Relaxed structures: FeCoNi5

In FeCoNi5, every Ni atom was replaced by Pd or Pt. Each began in the structure of FeCoNi5, and the atoms and the lattice relaxed within its symmetry.

FeCoNi5 (R3m), spin-polarized, relaxed in PBEsol (VASP):
{"group": "R3m", "cell": {"a": 2.452, "c": 42.212}, "sites": [["Co", "3a", 0, 0, 0.7141], ["Fe", "3a", 0, 0, 0.8572], ["Ni", "3a", 0, 0, 0.0005], ["Ni", "3a", 0, 0, 0.1426], ["Ni", "3a", 0, 0, 0.2862], ["Ni", "3a", 0, 0, 0.4279], ["Ni", "3a", 0, 0, 0.5716]]}

FeCoPd5 (R3m), spin-polarized, relaxed in PBEsol (VASP):
{"group": "R3m", "cell": {"a": 2.702, "c": 45.524}, "sites": [["Co", "3a", 0, 0, 0.2854], ["Fe", "3a", 0, 0, 0.1434], ["Pd", "3a", 0, 0, 0.4313], ["Pd", "3a", 0, 0, 0.5736], ["Pd", "3a", 0, 0, 0.7138], ["Pd", "3a", 0, 0, 0.8558], ["Pd", "3a", 0, 0, 0.9966]]}
